Relaxed structures: Pt8Al

In Pt8Al, every Al atom was replaced by Zr or Cd. Each began in the structure of Pt8Al, and the atoms and the lattice relaxed within its symmetry.

Pt8Cd (I4/mmm), relaxed in PBEsol (VASP):
{"group": "I4/mmm", "cell": {"a": 8.378, "c": 3.934}, "sites": [["Cd", "2a", 0, 0, 0], ["Pt", "8h", 0.168, 0.168, 0.5], ["Pt", "8i", 0, 0.334, 0]]}

Pt8Zr (I4/mmm), held on the lattice of Pt8Al, relaxed in r2SCAN (VASP):
{"group": "I4/mmm", "cell": {"a": 8.323, "c": 3.914}, "sites": [["Pt", "8h", 0.1652, 0.1652, 0.5], ["Pt", "8i", 0, 0.3322, 0], ["Zr", "2a", 0, 0, 0]]}

Pt8Zr (I4/mmm), held on the lattice of Pt8Al, relaxed in PBEsol (VASP):
{"group": "I4/mmm", "cell": {"a": 8.27, "c": 3.895}, "sites": [["Pt", "8h", 0.1654, 0.1654, 0.5], ["Pt", "8i", 0, 0.3324, 0], ["Zr", "2a", 0, 0, 0]]}
